Crystal record: La2Pt6Zn (P-3m1)

The starting structure is a calculated one from the Alexandria database (agm005751760).

Method
The geometry is from r2SCAN (VASP, 450 eV cutoff) under symmetry constraints. Values from PBEsol (Quantum ESPRESSO) and the machine-learned potential PET-MAD-S 1.6 follow a separate relaxation.

Computing times, on virtual CPUs of a shared Intel Xeon server
Method | k-points | One run
r2SCAN (VASP) | 6×6×5 | not given
PBEsol (Quantum ESPRESSO) | 6×6×5 | 2 min on 8 CPUs
HSE06 (VASP) | 6×6×6 | not given
PET-MAD-S 1.6 | n/a | under 1 s on 1 CPU
One run is the wall time to compute the 9-atom cell from scratch, at fixed geometry with those k-points, plus any analysis of its bands, orbitals and charges, which differs between methods. HSE06 (VASP) takes its exact exchange from every second k-point along each axis.

The density of states is a broadened average over interpolated bands, and can be 20% or more from the value at the Fermi level itself.

Structure
data_La2Pt6Zn
_symmetry_space_group_name_H-M 'P-3m1'
_symmetry_Int_Tables_number 164
_cell_length_a 5.674
_cell_length_b 5.674
_cell_length_c 6.144
_cell_angle_alpha 90
_cell_angle_beta 90
_cell_angle_gamma 120
loop_
_atom_site_label
_atom_site_fract_x
_atom_site_fract_y
_atom_site_fract_z
Zn1 0 0 0
La1 0.3333 0.6667 0.1596
Pt1 0.3432 0.1716 0.314

Properties
Property | Method and value
Formation energy (eV/atom) | r2SCAN gives −0.981, PBEsol gives −0.841, PET-MAD-S 1.6 gives −0.932
Volume per atom (Å³) | r2SCAN gives 19.03, PBEsol gives 18.44, PET-MAD-S 1.6 gives 19.16
Bulk modulus (GPa) | PET-MAD-S 1.6 gives 124
Density of states at E_F (states/eV per atom) | r2SCAN gives 0.31, PBEsol gives 0.36

It has no band gap in r2SCAN, and the states at the Fermi level are mainly Pt d. It has none in HSE06 either. r2SCAN in the program GPAW has no result, as it didn't converge within the allowed steps.

Stability
At 0 K, PET-MAD-S 1.6 finds no imaginary vibration in a supercell of 72 atoms.